Relaxed structures: Cu2NiSn

In Cu2NiSn, every Cu atom was replaced by Ag or In. Each began in the structure of Cu2NiSn, and the atoms and the lattice relaxed within its symmetry.

Cu2NiSn (Fm-3m), unstable to distortion according to a learned potential, relaxed in PBE (VASP):
{"group": "Fm-3m", "cell": {"a": 6.083}, "sites": [["Cu", "8c", 0.25, 0.25, 0.25], ["Ni", "4b", 0, 0, 0.5], ["Sn", "4a", 0, 0, 0]]}

Ag2NiSn (Fm-3m), unstable to distortion according to a learned potential, relaxed in PBE (VASP):
{"group": "Fm-3m", "cell": {"a": 6.523}, "sites": [["Ag", "8c", 0.25, 0.25, 0.25], ["Ni", "4b", 0, 0, 0.5], ["Sn", "4a", 0, 0, 0]]}

Ag2NiSn (Fm-3m), unstable to distortion according to a learned potential, relaxed in r2SCAN (VASP):
{"group": "Fm-3m", "cell": {"a": 6.449}, "sites": [["Ag", "8c", 0.25, 0.25, 0.25], ["Ni", "4b", 0, 0, 0.5], ["Sn", "4a", 0, 0, 0]]}

In2NiSn (Fm-3m), unstable to distortion according to a learned potential, relaxed in PBE (VASP):
{"group": "Fm-3m", "cell": {"a": 7.07}, "sites": [["In", "8c", 0.25, 0.25, 0.25], ["Ni", "4b", 0, 0, 0.5], ["Sn", "4a", 0, 0, 0]]}

In2NiSn (Fm-3m), unstable to distortion according to a learned potential, relaxed in r2SCAN (VASP):
{"group": "Fm-3m", "cell": {"a": 6.985}, "sites": [["In", "8c", 0.25, 0.25, 0.25], ["Ni", "4b", 0, 0, 0.5], ["Sn", "4a", 0, 0, 0]]}

Ag2NiSn (Fm-3m), held on the lattice of Cu2NiSn, spin-polarized, relaxed in PBE (VASP):
{"group": "Fm-3m", "cell": {"a": 6.083}, "sites": [["Ag", "8c", 0.25, 0.25, 0.25], ["Ni", "4b", 0, 0, 0.5], ["Sn", "4a", 0, 0, 0]]}

Ag2NiSn (Fm-3m), held on the lattice of Cu2NiSn, spin-polarized, relaxed in r2SCAN (VASP):
{"group": "Fm-3m", "cell": {"a": 6.006}, "sites": [["Ag", "8c", 0.25, 0.25, 0.25], ["Ni", "4b", 0, 0, 0.5], ["Sn", "4a", 0, 0, 0]]}
